Relaxed structures: InBi

In InBi, every Bi atom was replaced by P, As or Sb. Each began in the structure of InBi, and the atoms and the lattice relaxed within its symmetry.

InBi (I4/m), relaxed in PBEsol:
{"group": "I4/m", "cell": {"a": 12.125, "c": 3.204}, "sites": [["Bi", "8h", 0.1183, 0.8557, 0], ["In", "8h", 0.1079, 0.3754, 0]]}

InBi (I4/m), relaxed in HSE06:
{"group": "I4/m", "cell": {"a": 12.077, "c": 3.313}, "sites": [["Bi", "8h", 0.1218, 0.8603, 0], ["In", "8h", 0.1139, 0.383, 0]]}

InBi (I4/m), relaxed in HISS:
{"group": "I4/m", "cell": {"a": 12.024, "c": 3.304}, "sites": [["Bi", "8h", 0.1249, 0.8631, 0], ["In", "8h", 0.1135, 0.6171, 0.5]]}

InP (I4/m), relaxed in PBEsol:
{"group": "I4/m", "cell": {"a": 10.21, "c": 3.255}, "sites": [["In", "8h", 0.1109, 0.6549, 0.5], ["P", "8h", 0.1088, 0.8885, 0]]}

InAs (I4/m), unstable to distortion according to a learned potential, relaxed in PBEsol:
{"group": "I4/m", "cell": {"a": 11.146, "c": 2.947}, "sites": [["As", "8h", 0.1163, 0.1175, 0], ["In", "8h", 0.1221, 0.6362, 0.5]]}

InAs (I4/m), unstable to distortion according to a learned potential, relaxed in r2SCAN:
{"group": "I4/m", "cell": {"a": 11.277, "c": 2.967}, "sites": [["As", "8h", 0.1158, 0.1159, 0], ["In", "8h", 0.1241, 0.6341, 0.5]]}

InAs (I4/m), unstable to distortion according to a learned potential, relaxed in HSE06:
{"group": "I4/m", "cell": {"a": 11.22, "c": 2.981}, "sites": [["As", "8h", 0.1133, 0.1193, 0], ["In", "8h", 0.1231, 0.6442, 0.5]]}

InAs (I4/m), unstable to distortion according to a learned potential, relaxed in HISS:
{"group": "I4/m", "cell": {"a": 11.195, "c": 2.961}, "sites": [["As", "8h", 0.1127, 0.1189, 0], ["In", "8h", 0.1234, 0.6435, 0.5]]}

InSb (I4/m), unstable to distortion according to a learned potential, relaxed in PBEsol:
{"group": "I4/m", "cell": {"a": 11.775, "c": 3.132}, "sites": [["In", "8h", 0.113, 0.6276, 0.5], ["Sb", "8h", 0.127, 0.1274, 0]]}

InSb (I4/m), unstable to distortion according to a learned potential, relaxed in r2SCAN:
{"group": "I4/m", "cell": {"a": 12.038, "c": 3.101}, "sites": [["In", "8h", 0.118, 0.623, 0.5], ["Sb", "8h", 0.1259, 0.872, 0]]}

InSb (I4/m), unstable to distortion according to a learned potential, relaxed in HSE06:
{"group": "I4/m", "cell": {"a": 11.742, "c": 3.226}, "sites": [["In", "8h", 0.1109, 0.6276, 0.5], ["Sb", "8h", 0.127, 0.8724, 0]]}

InSb (I4/m), unstable to distortion according to a learned potential, relaxed in HISS:
{"group": "I4/m", "cell": {"a": 11.702, "c": 3.211}, "sites": [["In", "8h", 0.1124, 0.6255, 0.5], ["Sb", "8h", 0.1262, 0.8721, 0]]}

InSb (I4/m), held on the lattice of InBi, relaxed in PBEsol:
{"group": "I4/m", "cell": {"a": 12.122, "c": 3.205}, "sites": [["In", "8h", 0.1182, 0.6248, 0.5], ["Sb", "8h", 0.1216, 0.8734, 0]]}

InSb (I4/m), held on the lattice of InBi, relaxed in r2SCAN:
{"group": "I4/m", "cell": {"a": 12.297, "c": 3.221}, "sites": [["In", "8h", 0.1198, 0.6233, 0.5], ["Sb", "8h", 0.1213, 0.876, 0]]}

InSb (I4/m), held on the lattice of InBi, relaxed in HSE06:
{"group": "I4/m", "cell": {"a": 12.074, "c": 3.314}, "sites": [["In", "8h", 0.114, 0.6266, 0.5], ["Sb", "8h", 0.1226, 0.8738, 0]]}

InSb (I4/m), held on the lattice of InBi, relaxed in HISS:
{"group": "I4/m", "cell": {"a": 12.023, "c": 3.305}, "sites": [["In", "8h", 0.1146, 0.6244, 0.5], ["Sb", "8h", 0.1222, 0.874, 0]]}
